Computed properties of Ti2VAlN2 (Imm2)

The starting structure is that of Ti2N (I4_1/amd), with 1/4 of the Ti replaced by V and 1/4 of the Ti replaced by Al in one ordered arrangement.

Method
We optimised the atoms and lattice with plane-wave r2SCAN in our DFT code, keeping the symmetry. For comparison we relaxed it with PBEsol (our DFT code).

Computing times, on virtual CPUs of a shared Intel Xeon server
Method | k-points | One run
r2SCAN (our DFT code) | 14×14×14 | 3.1 min on 2 CPUs
PBEsol (our DFT code) | 14×14×14 | 3.3 min on 1 CPU
v2-sregTM (VASP) | 14×14×14 | not given
r2SCAN+SOC (our DFT code) | 14×14×14 | 8.5 min on 2 CPUs
HSE06 (our DFT code) | 11×11×11 | 2.2 min on 8 CPUs
HISS (our DFT code) | 11×11×11 | 2.7 min on 8 CPUs
PBEsol+DMFT (w2dynamics) | 10×10×10 | not given
One run is the wall time to compute the 6-atom cell from scratch, at fixed geometry with those k-points, plus any analysis of its bands, orbitals and charges, which differs between methods. DMFT's k-points and times are for primitive cells, which can have fewer atoms, and one run covers its bands and all the iterations of its loop.

The plasma energy is the unscreened one, from the bands' slopes on the Fermi surface, which was sampled on a fine grid of its own, and not on the k-mesh. It is not the plasmon's energy, which is shifted by transitions between bands. Among metals that have been measured, Drude fits to optical data mostly come within 10% of such values for simple and noble metals. They are up to about 40% lower for transition metals and their compounds, and lower still for strongly correlated ones. The mean over directions is a root mean square. The product ρλ of resistivity and mean free path follows from the Fermi surface alone, which was sampled on a fine grid of its own, and not on the k-mesh. It assumes one mean free path λ for all electrons, and gives neither ρ nor λ by itself. The smaller it is, the less resistivity a thin film's or wire's surfaces add. As a guide to real films it is rough: among metals that have been measured, fits to resistivity against thickness match it for some, and are larger for most, at times tenfold. The mean over directions is a harmonic one.

Structure
The crystal is orthorhombic (Imm2). Its primitive cell in POSCAR format:
Ti2VAlN2
1.0
-2.0877 1.992 4.2294
2.0877 -1.992 4.2294
2.0877 1.992 -4.2294
N Al Ti V
2 1 2 1
Direct
0.2425 0.7425 0.5
0.0088 0.0088 0
0.2472 0.2472 0
0.0066 0.5066 0.5
0.7653 0.7653 0
0.4796 0.9796 0.5

Properties
Method | Formation energy (eV/atom) | Volume per atom (Å³) | Drude plasma energy (mean over directions), in eV | Resistivity times mean free path, ρλ (mean over directions), in 10⁻¹⁶ Ω m²
r2SCAN | −1.035 | 11.73 | 2.97 | 15.7
PBEsol | −1.047 | 11.56 | 3.04 | 14.6

It has no band gap in r2SCAN, and the states at the Fermi level are mainly Ti d and V d. It has none in HSE06 or HISS either. Dynamical mean-field theory (PBEsol+DMFT in w2dynamics; U = 4.6 eV and J = 0.57 eV on Ti d; U = 5.8 eV and J = 0.64 eV on V d; a static U of 6 eV on N p) describes the paramagnet at 600 K. Such results depend on U and J, and some true Mott insulators stay metals. The paramagnet is a Fermi liquid. It has a mass enhancement of 1.3 and no large unscreened d moment.

Stability
At 0 K, the machine-learned potential PET-OMat-S finds no imaginary vibration in a supercell of 48 atoms.